Relaxed structures: Al4PAs2Sb

In Al4PAs2Sb, every As atom was replaced by N or Bi. Each began in the structure of Al4PAs2Sb, and the atoms and the lattice relaxed within its symmetry.

Al4PAs2Sb (P3m1), relaxed in PBE (VASP):
{"group": "P3m1", "cell": {"a": 4.087, "c": 13.483}, "sites": [["Al", "1a", 0, 0, 0.5193], ["Al", "1a", 0, 0, 0.9947], ["Al", "1b", "1/3", "2/3", 0.2397], ["Al", "1b", "1/3", "2/3", 0.7491], ["As", "1a", 0, 0, 0.1797], ["As", "1b", "1/3", "2/3", 0.9341], ["P", "1a", 0, 0, 0.6968], ["Sb", "1b", "1/3", "2/3", 0.4387]]}

Al4PAs2Sb (P3m1), relaxed in r2SCAN (VASP):
{"group": "P3m1", "cell": {"a": 4.052, "c": 13.382}, "sites": [["Al", "1a", 0, 0, 0.5192], ["Al", "1a", 0, 0, 0.9949], ["Al", "1b", "1/3", "2/3", 0.2394], ["Al", "1b", "1/3", "2/3", 0.7497], ["As", "1a", 0, 0, 0.1795], ["As", "1b", "1/3", "2/3", 0.9344], ["P", "1a", 0, 0, 0.6967], ["Sb", "1b", "1/3", "2/3", 0.4382]]}
